Relaxed structures: HfSSe

In HfSSe, every Hf atom was replaced by Ti, Zr or Sn. Each began in the structure of HfSSe, and the atoms and the lattice relaxed within its symmetry.

HfSSe (C2/m), relaxed in PBE+D3(BJ):
{"group": "C2/m", "cell": {"a": 13.411, "b": 3.662, "c": 6.334, "beta": 117.27}, "sites": [["Hf", "4i", 0.2494, 0, 0.2539], ["S", "4i", 0.1299, 0.5, 0.2981], ["Se", "4i", 0.1148, 0, 0.7871]]}

TiSSe (C2/m), relaxed in PBE+D3(BJ):
{"group": "C2/m", "cell": {"a": 12.858, "b": 3.414, "c": 5.927, "beta": 116.84}, "sites": [["S", "4i", 0.1271, 0.5, 0.2939], ["Se", "4i", 0.1128, 0, 0.7849], ["Ti", "4i", 0.2492, 0, 0.2571]]}

TiSSe (C2/m), held on the lattice of HfSSe, relaxed in PBE+D3(BJ):
{"group": "C2/m", "cell": {"a": 13.406, "b": 3.666, "c": 6.332, "beta": 117.25}, "sites": [["S", "4i", 0.1401, 0.5, 0.3074], ["Se", "4i", 0.1249, 0, 0.7972], ["Ti", "4i", 0.2456, 0, 0.252]]}
